Relaxed structures: Hf2Zr3C2N3

Films of Hf2Zr3C2N3 were cut with (001) or (110) faces. Each has the bulk's composition, and bare surfaces. Indices refer to the conventional cell of the ordered crystal (I4/mmm). The in-plane lattice was held at the bulk's, and all atoms relaxed.

The (001) surface of Hf2Zr3C2N3 (I4/mmm), 11.4 Å film, relaxed in r2SCAN:
10
Lattice="3.2586 0 0 0 3.2586 0 0 0 22.1469" pbc="T T F"
N 0 0 6.474
Zr 1.629 1.629 6.581
C 1.629 1.629 8.716
Hf 0 0 8.843
N 0 0 11.073
Zr 1.629 1.629 11.073
Hf 0 0 13.304
C 1.629 1.629 13.43
Zr 1.629 1.629 15.566
N 0 0 15.673

The (001) surface of Hf2Zr3C2N3 (I4/mmm), 11.4 Å film, relaxed in PBEsol:
10
Lattice="3.2355 0 0 0 3.2355 0 0 0 22.1469" pbc="T T F"
N 0 0 6.498
Zr 1.618 1.618 6.606
C 1.618 1.618 8.735
Hf 0 0 8.854
N 0 0 11.073
Zr 1.618 1.618 11.073
Hf 0 0 13.293
C 1.618 1.618 13.412
Zr 1.618 1.618 15.541
N 0 0 15.649
